Computed properties of K2Li2HfTe4 (C2/m)

This crystal was modelled from K2Li2HfSe4 (C2/m) by replacing Se by Te.

How was it computed?
Structure relaxed by HSE06 in our DFT code. Relaxed separately: r2SCAN (our DFT code), the machine-learned potential PET-OMAD-S+D3(BJ) and SCAN (VASP).

Computing times, on virtual CPUs of a shared AMD EPYC server
Method | k-points | One run
HSE06 (our DFT code) | 4×2×4 | 58 s on 2 CPUs
r2SCAN (our DFT code) | 7×4×7 | 1.7 min on 1 CPU
SCAN (VASP) | 7×4×7 | not given
MGGAC (VASP) | 7×4×7 | not given
HISS (our DFT code) | 4×2×4 | 62 s on 2 CPUs
PET-OMAD-S+D3(BJ) | n/a | under 1 s on 1 CPU
One run is the wall time to compute the 9-atom cell from scratch, at fixed geometry with those k-points, plus any analysis of its bands, orbitals and charges, which differs between methods. Semilocal runs correct the energies, forces and stresses of HSE06 (our DFT code) and HISS (our DFT code) for a coarse k-mesh, and a single run's time leaves them out.

Spin-orbit coupling is left out of the properties listed below, though the crystal holds Te. The HSE06 k-mesh is coarse, which can put its gap about 0.05 eV off.

Where are the atoms?
The crystal is monoclinic, C2/m (No. 12), with a = 16.120 Å, b = 4.325 Å, c = 8.309 Å, β = 110.5°. Its sites are Li 4i (0.3176, 0, 0.017); K 4i (0.1390, 0, 0.564); Te 4i (0.1908, 0, 0.180), 4i (0.4872, 0, 0.232); Hf 2a (0, 0, 0). Hf has 6 Te at 2.91 to 2.95 Å.

What is known of its stability?
At 0 K, PBEsol in our DFT code finds no imaginary vibration at the zone centre.

What does the calculation predict?
Property | HSE06 | r2SCAN | PET-OMAD-S+D3(BJ) | SCAN
Band gap (eV) | 1.10 | 0.74 | n/a | 0.67
Formation energy (eV/atom) | −1.155 | −1.190 | −1.009 | −1.116
Volume per atom (Å³) | 30.14 | 30.14 | 26.96 | 29.87
Bulk modulus (GPa) | 25 | 26 | 31 | n/a
Shear modulus (GPa) | 15 | 16 | 19 | n/a
Debye temperature from elasticity (K) | 188 | 195 | 207 | n/a
Highest TO phonon at Γ (cm⁻¹) | n/a | n/a | 396 | n/a

In HSE06 the gap is direct. PBEsol in our DFT code disagrees on the band gap, giving 0.32 eV. The hybrid HISS in our DFT code disagrees on the band gap, giving 1.38 eV.